Relaxed structures: La3SeO3

The amount of N in La3SeO3 was varied, by putting it in place of one O atom in cells of 56 and 14 atoms. In each cell the atoms and the lattice relaxed.

N substituting for O in La3SeO3 (R-3), 4.17% N, spin-polarized, relaxed in r2SCAN:
56
Lattice="7.054 4.0717 -7.1749 -7.0549 4.0747 -7.174 -0.0021 8.1419 7.1719" pbc="T T T"
Se -0.008 8.152 -10.759
La 2.352 8.126 -8.702
La -1.165 10.194 -8.698
La -1.198 6.118 -8.645
O 1.243 6.092 -8.112
O -2.394 8.211 -8.103
O 1.188 10.2 -8.087
O 2.347 4.04 -6.297
O -4.731 4.1 -6.276
N -1.165 6.141 -6.279
O 5.849 6.097 -6.276
O -4.735 8.148 -6.296
O 2.327 8.168 -6.279
O -1.135 10.183 -6.275
O 2.364 12.215 -6.289
O -1.157 14.243 -6.271
La 4.689 4.043 -5.656
La -5.902 6.125 -5.659
La 1.148 6.085 -5.707
La -2.36 8.123 -5.703
La 1.194 10.205 -5.698
La 1.204 14.272 -5.652
La -2.331 4.127 -5.644
La 4.699 8.132 -5.644
La -2.344 12.222 -5.637
Se 0.002 4.066 -3.57
Se -3.54 6.127 -3.571
Se 3.508 6.114 -3.586
Se -3.52 10.181 -3.585
Se 3.525 10.164 -3.589
Se 0.01 12.197 -3.587
La -1.201 2.024 -1.517
La 2.346 4.057 -1.532
La -1.198 6.086 -1.489
La 2.375 8.135 -1.485
La -4.712 8.158 -1.535
La -1.188 10.205 -1.486
La 5.901 10.159 -1.511
La -4.696 12.243 -1.509
La 2.365 12.215 -1.539
O 1.141 2.037 -0.896
O -2.352 4.082 -0.886
O 1.142 6.139 -0.907
O -2.324 8.147 -0.906
O 4.692 8.141 -0.881
O 1.171 10.134 -0.914
O -5.87 10.187 -0.89
O -2.369 12.165 -0.908
O 4.712 12.188 -0.894
O -1.193 6.103 0.903
O 2.364 8.123 0.906
O -1.156 10.172 0.901
La 1.16 6.087 1.52
La -2.348 8.172 1.522
La 1.191 10.171 1.516
Se 0 8.134 3.588

N substituting for O in La3SeO3 (R-3), 4.17% N, spin-polarized, relaxed in PBEsol:
56
Lattice="6.9837 4.0303 -7.0723 -6.9852 4.0338 -7.0718 -0.0023 8.062 7.0708" pbc="T T T"
Se -0.003 8.067 -10.604
La 2.323 8.066 -8.572
La -1.166 10.08 -8.577
La -1.165 6.051 -8.524
O 1.232 6.038 -7.992
O -2.364 8.108 -7.987
O 1.166 10.097 -7.969
O -4.687 4.034 -6.18
O 2.337 3.993 -6.182
O 5.816 6.046 -6.176
N -1.155 6.051 -6.181
O -4.693 8.065 -6.184
O 2.328 8.098 -6.185
O -1.149 10.095 -6.183
O 2.337 12.106 -6.18
O -1.171 14.114 -6.172
La 4.65 4.032 -5.566
La -2.303 4.081 -5.571
La 1.134 6.043 -5.585
La -5.82 6.05 -5.567
La -2.317 8.033 -5.585
La 4.647 8.059 -5.568
La 1.163 10.088 -5.578
La -2.324 12.086 -5.566
La 1.163 14.118 -5.567
Se 0.006 4.015 -3.522
Se -3.508 6.051 -3.522
Se 3.488 6.053 -3.533
Se -3.498 10.079 -3.534
Se 3.494 10.079 -3.537
Se 0.004 12.091 -3.535
La -1.16 2.016 -1.498
La 2.324 4.033 -1.501
La -1.168 6.042 -1.505
La -4.66 8.069 -1.508
La 2.33 8.062 -1.499
La -1.173 10.084 -1.501
La 5.818 10.073 -1.501
La -4.657 12.092 -1.495
La 2.329 12.087 -1.501
O 1.157 2.008 -0.893
O -2.328 4.029 -0.893
O 1.156 6.06 -0.894
O -2.328 8.053 -0.897
O 4.654 8.063 -0.889
O -5.836 10.076 -0.888
O 1.159 10.064 -0.901
O -2.357 12.058 -0.918
O 4.663 12.095 -0.89
O -1.171 6.042 0.889
O 2.337 8.057 0.894
O -1.152 10.063 0.886
La 1.161 6.041 1.504
La -2.322 8.07 1.496
La 1.157 10.074 1.497
Se -0.005 8.058 3.536

N substituting for O in La3SeO3 (R-3), 16.7% N, spin-polarized, relaxed in r2SCAN:
14
Lattice="-7.0562 0.0074 0.002 -3.5217 -6.1031 0.0061 3.524 2.026 7.2295" pbc="T T T"
N -4.666 -4.046 0.914
O -1.204 -2.015 0.9
O -4.706 -0.031 0.897
La -2.349 -4.096 1.501
La -5.898 -2.059 1.503
La -2.315 0.078 1.514
Se -7.068 -4.069 3.645
Se 0.006 -0.019 3.641
La -4.715 -4.109 5.731
La -4.735 0.032 5.731
La -1.146 -2.036 5.782
O -2.379 -4.071 6.305
O -5.796 -2.054 6.299
O -2.406 0.006 6.3

N substituting for O in La3SeO3 (R-3), 16.7% N, spin-polarized, relaxed in PBEsol:
14
Lattice="-6.9865 0.0067 0.0017 -3.4875 -6.0438 0.0047 3.4896 2.0079 7.1361" pbc="T T T"
N -4.622 -4.008 0.908
O -1.191 -1.996 0.892
O -4.66 -0.029 0.888
La -2.323 -4.057 1.487
La -5.842 -2.038 1.489
La -2.294 0.074 1.501
Se -6.996 -4.028 3.596
Se 0.006 -0.016 3.591
La -4.67 -4.071 5.65
La -1.131 -2.014 5.699
La -4.689 0.035 5.651
O -2.354 -4.028 6.219
O -5.744 -2.032 6.213
O -2.379 0.005 6.215

N substituting for O in La3SeO3 (R-3), 16.7% N, spin-polarized, relaxed in HSE06:
14
Lattice="-7.034 0.0065 0.0018 -3.5114 -6.0846 0.0059 3.5133 2.0202 7.2145" pbc="T T T"
N -4.65 -4.032 0.912
O -1.204 -2.008 0.898
O -4.691 -0.036 0.895
La -2.343 -4.085 1.494
La -5.881 -2.055 1.496
La -2.306 0.08 1.508
Se -7.045 -4.057 3.637
Se 0.006 -0.019 3.634
La -4.702 -4.099 5.723
La -4.721 0.033 5.723
La -1.141 -2.029 5.775
O -2.373 -4.054 6.291
O -5.773 -2.049 6.285
O -2.402 0.004 6.286
